Crystal record: InGa3As3Bi (Amm2)

InGa3As3Bi was modelled from InGa3As3Sb (Amm2; itself made from GaAs by substitution) by replacing Sb by Bi.

Method
We optimised the atoms and lattice with plane-wave PBEsol in VASP, keeping the symmetry. For comparison we relaxed it with the machine-learned potential MACE-MPA-0.

Computing times, on virtual CPUs of a shared server
Method | k-points | One run
PBEsol (VASP) | 6×4×4 | 7.5 min on 1 CPU
HSE06 (VASP) | 4×2×2 | 6.2 min on 8 CPUs
MACE-MPA-0 | n/a | under 1 s on 1 CPU
One run is the wall time to compute the 8-atom cell from scratch, at fixed geometry with those k-points, plus any analysis of its bands, orbitals and charges, which differs between methods.

Structure
The crystal is orthorhombic (Amm2). Its primitive cell in fractional coordinates:
a, b, c = 4.187, 7.28, 7.28 Å; α, β, γ = 70.51°, 90°, 90°
Ga 0 0.4816 0.007
Ga 0 0.007 0.4816
Ga 0.5 0.0139 0.0139
As 0 0.3648 0.3648
As 0.5 0.8879 0.3711
As 0.5 0.3711 0.8879
In 0.5 0.4991 0.4991
Bi 0 0.8747 0.8747

In has 4 As at 2.63 to 2.67 Å.

Stability
At 0 K, PBEsol finds no imaginary vibration at the zone centre.

Properties
Method | Formation energy (eV/atom) | Volume per atom (Å³) | Bulk modulus (GPa) | Highest TO phonon at Γ (cm⁻¹)
PBEsol | −0.163 | 26.15 | n/a | 247
MACE-MPA-0 | −0.201 | 27.54 | 49 | 227

It has no band gap in PBEsol. The tight-binding model GFN1-xTB has no result, as it failed a test of convergence.